Crystal record: Cd2Sn2SSe3 (R3m)

The starting structure is that of CdSe (Fm-3m), with 1/4 of the Se replaced by S and 1/2 of the Cd replaced by Sn in one ordered arrangement.

Method
VASP relaxed the cell in LDA, with PBE PAW potentials (S, Se, Cd, Sn_d), a 450 eV cutoff, Gaussian smearing of 0.02 eV. That geometry also served for the hybrid HSE06 (VASP) and mBJ (VASP). A copy was also relaxed with the machine-learned potential PET-MAD-S 1.6.

Computing times, on virtual CPUs of a shared server
Method | k-points | One run
LDA (VASP) | 7×7×7 | 3.7 min on 1 CPU
mBJ (VASP) | 7×7×7 | 37 min on 1 CPU
HSE06 (VASP) | 4×4×4 | 7.8 min on 16 CPUs
PET-MAD-S 1.6 | n/a | under 1 s on 1 CPU
One run is the wall time to compute the 8-atom cell from scratch, at fixed geometry with those k-points, plus any analysis of its bands, orbitals and charges, which differs between methods.

The formation energy's elemental references include the S8 molecule.

Properties
Property | Method and value
Band gap (eV) | LDA gives 0.00, HSE06 gives 0.38, mBJ gives 0.44
Formation energy (eV/atom) | LDA gives −0.461, PET-MAD-S 1.6 gives −0.537
Volume per atom (Å³) | LDA gives 23.12, PET-MAD-S 1.6 gives 24.39
Bulk modulus (GPa) | LDA gives 70, PET-MAD-S 1.6 gives 59
Harmonic-mean electron mass (m_e) | mBJ gives 0.221
Shear modulus (GPa) | LDA gives 27, PET-MAD-S 1.6 gives 24
Highest TO phonon at Γ (cm⁻¹) | LDA gives 207, PET-MAD-S 1.6 gives 213

It has no band gap in LDA.

Stability
At 0 K, LDA finds no imaginary vibration at the zone centre.

Structure
The crystal is trigonal (R3m). Its primitive cell in fractional coordinates:
a, b, c = 4.057, 4.057, 13.187 Å; α, β, γ = 98.85°, 90°, 60°
S 0.122 0.756 0.634
Se 0.6218 0.7564 0.1346
Se 0.8761 0.2477 0.3716
Se 0.3794 0.2412 0.8617
Cd 0.2494 0.5013 0.2519
Cd 0.7528 0.4944 0.7415
Sn 0.001 0.998 0.997
Sn 0.4975 0.0051 0.5076